Relaxed structures: Ga

Hydrostatic pressure was applied to Ga. The atoms and the lattice relaxed at each pressure.

Ga (Cmce), at 5 GPa, relaxed in PBEsol (our DFT code) (doubtful):
{"group": "Cmce", "cell": {"a": 4.351, "b": 7.443, "c": 4.393}, "sites": [["Ga", "8f", 0, 0.1553, 0.9167]]}

Ga (Cmce), at 5 GPa, relaxed in PBE (GPAW):
{"group": "Cmce", "cell": {"a": 4.464, "b": 7.595, "c": 4.467}, "sites": [["Ga", "8f", 0, 0.1554, 0.9178]]}

Ga (Cmce), at 5 GPa, relaxed in r2SCAN (our DFT code):
{"group": "Cmce", "cell": {"a": 4.346, "b": 7.448, "c": 4.436}, "sites": [["Ga", "8f", 0, 0.1553, 0.9154]]}

Ga (Cmce), at 10 GPa, relaxed in PBEsol (our DFT code) (doubtful):
{"group": "Cmce", "cell": {"a": 4.266, "b": 7.333, "c": 4.315}, "sites": [["Ga", "8f", 0, 0.1549, 0.9171]]}

Ga (Cmce), at 10 GPa, relaxed in PBE (GPAW):
{"group": "Cmce", "cell": {"a": 4.361, "b": 7.473, "c": 4.383}, "sites": [["Ga", "8f", 0, 0.1548, 0.9183]]}

Ga (Cmce), at 10 GPa, relaxed in r2SCAN (our DFT code):
{"group": "Cmce", "cell": {"a": 4.27, "b": 7.337, "c": 4.355}, "sites": [["Ga", "8f", 0, 0.1551, 0.9156]]}

Ga (Cmce), at 20 GPa, relaxed in PBEsol (our DFT code) (doubtful):
{"group": "Cmce", "cell": {"a": 4.145, "b": 7.179, "c": 4.195}, "sites": [["Ga", "8f", 0, 0.1544, 0.9183]]}

Ga (Cmce), at 20 GPa, relaxed in PBE (GPAW):
{"group": "Cmce", "cell": {"a": 4.218, "b": 7.305, "c": 4.257}, "sites": [["Ga", "8f", 0, 0.154, 0.9197]]}

Ga (Cmce), at 20 GPa, relaxed in r2SCAN (our DFT code):
{"group": "Cmce", "cell": {"a": 4.148, "b": 7.178, "c": 4.241}, "sites": [["Ga", "8f", 0, 0.1548, 0.9165]]}
